Relaxed structures: Ca2Au4AgGa3

One point defect at a time was put into Ca2Au4AgGa3: Ca vacancy; Ga vacancy (8-fold site); Ga interstitial. The perfect cell has 30 atoms. Its lattice was held, and the atoms relaxed.

Ca2Au4AgGa3 (P-4m2), relaxed in PBEsol:
{"group": "P-4m2", "cell": {"a": 4.273, "c": 11.083}, "sites": [["Ag", "1a", 0, 0, 0], ["Au", "1c", 0.5, 0.5, 0.5], ["Au", "1d", 0, 0, 0.5], ["Au", "2g", 0, 0.5, 0.1487], ["Ca", "2g", 0, 0.5, 0.7476], ["Ga", "1b", 0.5, 0.5, 0], ["Ga", "2g", 0, 0.5, 0.371]]}

A neutral Ca vacancy in Ca2Au4AgGa3 (P-4m2), 30-atom cell, relaxed in r2SCAN:
29
Lattice="4.3245 4.3245 0 -8.6489 4.3245 0 0 0 11.062" pbc="T T T"
Ga -2.171 2.191 0.043
Ag -8.583 4.315 0.025
Ag -0.066 4.334 0.025
Ga -6.478 6.458 0.043
Au 2.162 4.324 1.578
Au -6.411 4.263 1.665
Au -2.238 4.386 1.665
Ca -4.327 6.498 2.815
Ca 0.003 6.475 2.815
Ga -2.112 4.26 4.127
Ga 2.162 4.324 4.056
Ga -6.537 4.389 4.127
Au -0.026 0.02 5.549
Au -4.324 4.324 5.51
Au 0.026 4.305 5.549
Au -2.162 6.487 5.487
Au -2.146 2.128 5.56
Au 2.146 2.197 5.56
Ga -4.311 6.486 6.907
Ga -0.014 6.488 6.907
Ga 0 2.162 6.979
Ca -6.482 4.346 8.255
Ca -2.167 4.303 8.255
Ca 2.162 4.324 8.304
Au -4.305 6.512 9.384
Au -0.02 6.462 9.384
Au 0 2.162 9.465
Ag -4.324 4.324 10.992
Ga -2.162 6.487 11.042

A neutral Ca vacancy in Ca2Au4AgGa3 (P-4m2), 30-atom cell, relaxed in PBEsol:
29
Lattice="4.2729 4.2729 0 -8.5457 4.2729 0 0 0 11.0834" pbc="T T T"
Ga -2.145 2.161 0.044
Ag -0.049 4.303 0.021
Ga -6.4 6.385 0.044
Ag -4.224 8.516 0.021
Au 2.136 4.273 1.601
Au -6.344 4.219 1.661
Au -2.201 4.327 1.661
Ca -4.27 6.415 2.808
Ca -0.003 6.403 2.808
Ga -2.068 4.195 4.11
Ga 2.136 4.273 4.063
Ga -6.478 4.351 4.11
Au -4.273 4.273 5.486
Au -2.136 6.409 5.47
Au -0.027 0.019 5.575
Au -2.121 2.105 5.585
Au 2.121 2.168 5.585
Au 0.027 4.254 5.575
Ga -4.299 2.153 6.929
Ga -4.247 6.393 6.929
Ga 0 2.136 7.024
Ca -6.407 4.291 8.285
Ca -2.139 4.254 8.285
Ca 2.136 4.273 8.328
Au -4.256 6.423 9.391
Au -0.017 6.396 9.391
Au 0 2.136 9.498
Ag -4.273 4.273 11.019
Ga -2.136 6.409 11.058

A neutral Ga vacancy (8-fold site) in Ca2Au4AgGa3 (P-4m2), 30-atom cell, relaxed in r2SCAN:
{"group": "C222", "cell": {"a": 6.116, "b": 18.347, "c": 11.062}, "sites": [["Ag", "2a", 0, 0, 0], ["Ag", "4g", 0, 0.3421, 0], ["Au", "2c", 0, 0.5, 0.5], ["Au", "2d", 0, 0, 0.5], ["Au", "4h", 0, 0.1667, 0.5], ["Au", "4h", 0, 0.3294, 0.5], ["Au", "4k", 0.25, 0.25, 0.1407], ["Au", "8l", 0.2237, 0.0886, 0.845], ["Ca", "4k", 0.25, 0.25, 0.7458], ["Ca", "8l", 0.2416, 0.4176, 0.2554], ["Ga", "4g", 0, 0.1652, 0], ["Ga", "4k", 0.25, 0.25, 0.367], ["Ga", "8l", 0.246, 0.416, 0.6237]]}

A neutral Ga vacancy (8-fold site) in Ca2Au4AgGa3 (P-4m2), 30-atom cell, relaxed in PBEsol:
{"group": "C222", "cell": {"a": 6.043, "b": 18.128, "c": 11.083}, "sites": [["Ag", "2a", 0, 0, 0], ["Ag", "4g", 0, 0.3392, 0], ["Au", "2c", 0, 0.5, 0.5], ["Au", "2d", 0, 0, 0.5], ["Au", "4h", 0, 0.166, 0.5], ["Au", "4h", 0, 0.331, 0.5], ["Au", "4k", 0.25, 0.25, 0.1446], ["Au", "8l", 0.2265, 0.0887, 0.8472], ["Ca", "4k", 0.25, 0.25, 0.7456], ["Ca", "8l", 0.2413, 0.4178, 0.2514], ["Ga", "4g", 0, 0.1671, 0], ["Ga", "4k", 0.25, 0.25, 0.3683], ["Ga", "8l", 0.247, 0.4168, 0.627]]}

A neutral Ga interstitial in Ca2Au4AgGa3 (P-4m2), 30-atom cell, relaxed in r2SCAN:
31
Lattice="4.3245 4.3245 0 -8.6489 4.3245 0 0 0 11.062" pbc="T T T"
Ga -2.669 2.191 0.295
Ga -5.93 6.487 0.523
Au -2.144 4.497 1.502
Au -6.581 4.21 1.732
Au 2.187 4.389 1.693
Ca 0.015 2.17 2.778
Ca -0.056 6.472 2.903
Ca -4.299 6.502 3.057
Ga -2.136 4.26 3.976
Ga -6.514 4.317 4.208
Ga 2.149 4.364 4.163
Au -2.154 6.384 5.439
Au -2.121 2.202 5.534
Au 2.037 2.186 5.527
Au -0.043 4.239 5.509
Au -4.273 4.283 5.452
Au -0.037 0.105 5.61
Ga 0.003 6.433 6.842
Ga -4.381 6.479 6.8
Ga -0.033 2.209 7.186
Ca 2.114 4.427 7.944
Ca -6.441 4.056 7.956
Ca -2.31 4.448 8.157
Au -4.305 6.496 9.309
Au -0.122 6.464 9.34
Au 1.522 2.071 9.435
Ga -0.934 2.201 9.624
Ag 0.01 0.122 10.945
Ag 0.099 4.185 10.93
Ag -4.44 4.302 11.05
Ga -2.267 6.584 10.986

A neutral Ga interstitial in Ca2Au4AgGa3 (P-4m2), 30-atom cell, relaxed in PBEsol:
31
Lattice="4.2729 4.2729 0 -8.5457 4.2729 0 0 0 11.0834" pbc="T T T"
Ag -4.329 4.229 0.018
Ga -2.647 2.166 0.497
Ga -5.922 6.339 0.483
Au -6.555 4.036 1.605
Au -2.104 4.495 1.608
Au 2.088 4.242 1.701
Ca -0.019 2.138 2.757
Ca -4.267 6.403 3.006
Ca -0.051 6.406 3.016
Ga -6.462 4.279 4.064
Ga -2.14 4.269 4.073
Ga 2.146 4.277 4.161
Au 2.07 2.116 5.515
Au -2.043 2.164 5.511
Au -0.014 4.192 5.545
Au -4.304 4.297 5.463
Au -2.147 6.411 5.494
Au 0.015 0.073 5.596
Ga -4.223 2.131 6.833
Ga -4.315 6.423 6.902
Ga 0.008 2.152 7.184
Ca 2.138 4.317 7.892
Ca -6.302 4.018 8.103
Ca -2.211 4.489 8.08
Au -4.078 2.138 9.324
Au -4.296 6.411 9.399
Au 1.356 2.088 9.452
Ga -1.139 2.211 9.625
Ag -0.005 4.149 10.939
Ga -2.093 6.398 10.888
Ag -0.111 0.182 10.951
